Relaxed structures: In2Al3P4Sb

One point defect at a time was put into In2Al3P4Sb: Al-on-P antisite (next to 1 Al and 3 In); P interstitial; H interstitial. The perfect cell has 30 atoms. Its lattice was held, and the atoms relaxed.

A neutral Al-on-P antisite (next to 1 Al and 3 In) in In2Al3P4Sb (Cm), 30-atom cell, spin-polarized, relaxed in r2SCAN:
30
Lattice="-6.7205 -6.1372 -0.0148 -6.7205 6.1372 -0.0148 4.8686 0 -8.7221" pbc="T T T"
Al -1.781 -2.046 -8.729
P -6.189 0.02 -8.267
P 0.531 2.026 -8.252
P 0.564 -2.046 -8.191
Al -5.539 -2.046 -7.224
Al -5.564 2.034 -7.061
Al 1.157 0.011 -7.046
P -3.181 -2.046 -6.809
P 3.51 0.035 -6.809
P -3.21 2.011 -6.824
In -2.505 4.091 -5.599
In -2.459 -4.084 -5.465
In -2.459 -0.007 -5.465
P 0.032 0.003 -4.96
P -6.689 2.042 -4.975
Al -6.678 -2.046 -4.922
In -6.226 4.091 -3.538
In -6.289 -4.126 -3.408
In -6.289 0.035 -3.408
Sb -3.49 4.091 -2.952
Sb -3.56 -4.101 -2.919
Sb -3.56 0.009 -2.919
Al -9.633 0.006 -1.45
Al -2.94 -2.046 -1.434
Al -2.913 2.04 -1.435
P -7.297 4.091 -1.182
P -7.302 -4.107 -1.075
P -7.302 0.016 -1.075
Al -6.693 2.066 -0.024
Al -6.693 6.117 -0.024

A neutral Al-on-P antisite (next to 1 Al and 3 In) in In2Al3P4Sb (Cm), 30-atom cell, spin-polarized, relaxed in PBEsol:
30
Lattice="-6.7002 -6.1248 -0.0097 -6.7002 6.1248 -0.0097 4.8605 0 -8.6802" pbc="T T T"
Al -1.761 -2.042 -8.679
P -6.17 0.016 -8.213
P 0.531 2.026 -8.203
P 0.571 -2.042 -8.137
Al -5.523 -2.042 -7.18
Al 1.151 0.015 -7.008
Al -5.549 2.027 -7.018
P -3.172 -2.042 -6.766
P 3.497 0.044 -6.783
P -3.203 1.998 -6.792
In -2.49 4.083 -5.606
In -2.445 -4.076 -5.438
In -2.445 -0.007 -5.438
Al -6.677 -2.042 -4.88
P 0.032 0.007 -4.923
P -6.668 2.035 -4.932
In -6.189 4.083 -3.522
In -6.274 -4.119 -3.383
In -6.274 0.036 -3.383
Sb -3.452 4.083 -2.953
Sb -3.553 -4.097 -2.903
Sb -3.553 0.014 -2.903
Al -2.93 -2.042 -1.421
Al -9.595 0.002 -1.428
Al -2.895 2.04 -1.418
P -7.268 4.083 -1.185
P -7.268 -4.098 -1.056
P -7.268 0.015 -1.056
Al -6.672 2.07 -0.024
Al -6.672 6.097 -0.024

A neutral P interstitial in In2Al3P4Sb (Cm), 30-atom cell, spin-polarized, relaxed in r2SCAN:
31
Lattice="-6.7205 -6.1372 -0.0148 -6.7205 6.1372 -0.0148 4.8686 0 -8.7221" pbc="T T T"
Al -1.971 1.958 -8.707
P 0.574 -2.143 -8.266
P -6.143 0.141 -8.291
P 0.027 1.456 -7.587
Al -5.4 -1.8 -7.173
Al -5.577 2.063 -7.052
P -3.066 -2.003 -6.863
Al 1.28 -0.353 -6.928
P 3.608 0.039 -6.911
P -3.263 2.025 -6.752
In -2.337 4.122 -5.66
In -2.442 -4.074 -5.541
In -2.373 0.003 -5.461
P -6.582 -2.075 -5.128
P -6.706 2.015 -5.001
P 0.099 -0.158 -4.88
In -6.112 -4.127 -3.677
In -6.25 -0.042 -3.598
In -6.226 3.955 -3.432
Sb -3.471 4.164 -3.147
Sb -3.461 -4.053 -2.989
Sb -3.546 0.025 -2.934
Al -2.619 2.137 -1.741
Al -2.909 -2.02 -1.466
Al -9.659 0.005 -1.535
P -7.08 -4.09 -1.306
P -7.31 -0.036 -1.257
P -7.299 4.038 -1.127
P -4.145 2.919 -0.21
Al -6.625 -2.038 -0.111
Al -13.339 -0.008 -0.147

A neutral P interstitial in In2Al3P4Sb (Cm), 30-atom cell, spin-polarized, relaxed in PBEsol:
31
Lattice="-6.7002 -6.1248 -0.0097 -6.7002 6.1248 -0.0097 4.8605 0 -8.6802" pbc="T T T"
Al -1.826 2.018 -8.669
P 0.567 -2.116 -8.226
P -6.124 0.135 -8.229
P 0.096 1.626 -7.256
Al -5.448 -1.859 -7.152
Al -5.538 2.071 -7.017
P -3.1 -2.043 -6.865
Al 1.281 -0.318 -6.899
P 3.615 0.028 -6.876
P -3.212 2.011 -6.76
In -2.334 4.095 -5.633
In -2.423 -4.073 -5.518
In -2.367 -0.031 -5.499
P -6.576 -2.085 -5.076
P -6.669 2.023 -4.964
P 0.085 -0.189 -4.852
In -6.113 -4.148 -3.656
In -6.25 -0.045 -3.579
In -6.2 3.948 -3.389
Sb -3.445 4.172 -3.118
Sb -3.456 -4.072 -2.973
Sb -3.54 -0.011 -2.984
Al -2.637 2.089 -1.774
Al -2.914 -2.022 -1.467
Al -9.587 0.006 -1.475
P -7.077 -4.07 -1.299
P -7.228 0.013 -1.219
P -7.288 4.057 -1.116
P -4.212 2.846 -0.265
Al -6.612 -2.024 -0.12
Al -13.297 0.011 -0.148

A neutral H interstitial in In2Al3P4Sb (Cm), 30-atom cell, relaxed in r2SCAN:
31
Lattice="-6.7205 -6.1372 -0.0148 -6.7205 6.1372 -0.0148 4.8686 0 -8.7221" pbc="T T T"
P 0.508 -1.99 -8.213
P -6.188 0.047 -8.249
P 0.533 2.107 -8.218
Al -5.567 -1.989 -7.084
Al 1.179 0.057 -7.102
Al -5.619 2.098 -7.116
P -3.231 2.226 -6.953
P -3.199 -2.039 -6.886
P 3.544 0.005 -6.869
H -2.952 1.079 -6.165
In -2.488 -4.108 -5.535
In -2.471 4.162 -5.47
P -6.707 -2.002 -5.014
In -2.18 -0.8 -4.953
P 0.155 0.101 -4.998
P -6.708 2.075 -5.039
In -6.323 0.045 -3.573
In -6.306 4.117 -3.563
In -6.264 -4.015 -3.53
Sb -3.554 -4.003 -2.959
Sb -3.65 0.13 -2.853
Sb -3.596 4.154 -2.941
Al -9.696 0.071 -1.483
Al -2.985 -1.96 -1.438
Al -2.927 2.166 -1.413
P -7.299 -4.038 -1.19
P -7.337 0.049 -1.213
P -7.333 4.15 -1.201
Al -6.671 -6.101 -0.087
Al -6.689 -1.983 -0.086
Al -6.656 2.099 -0.138

A neutral H interstitial in In2Al3P4Sb (Cm), 30-atom cell, relaxed in PBEsol:
31
Lattice="-6.7002 -6.1248 -0.0097 -6.7002 6.1248 -0.0097 4.8605 0 -8.6802" pbc="T T T"
P 0.515 -1.99 -8.166
P -6.164 0.045 -8.19
P 0.534 2.098 -8.161
Al 1.177 0.049 -7.062
Al -5.597 2.091 -7.07
Al -5.547 -1.987 -7.042
P -3.183 -2.034 -6.859
P -3.214 2.222 -6.922
P 3.537 -0.002 -6.841
H -2.923 1.064 -6.123
In -2.482 -4.1 -5.523
In -2.456 4.148 -5.449
P -6.684 -2.003 -4.976
P 0.148 0.088 -4.958
P -6.698 2.08 -4.999
In -2.188 -0.795 -4.924
In -6.322 0.046 -3.555
In -6.243 -4.012 -3.506
In -6.268 4.105 -3.532
Sb -3.538 -3.985 -2.952
Sb -3.569 4.15 -2.924
Sb -3.655 0.149 -2.832
Al -9.667 0.083 -1.462
Al -2.976 -1.945 -1.431
Al -2.909 2.172 -1.384
P -7.265 -4.033 -1.177
P -7.312 0.049 -1.205
P -7.307 4.142 -1.197
Al -6.645 -6.092 -0.089
Al -6.66 -1.978 -0.092
Al -6.631 2.093 -0.145
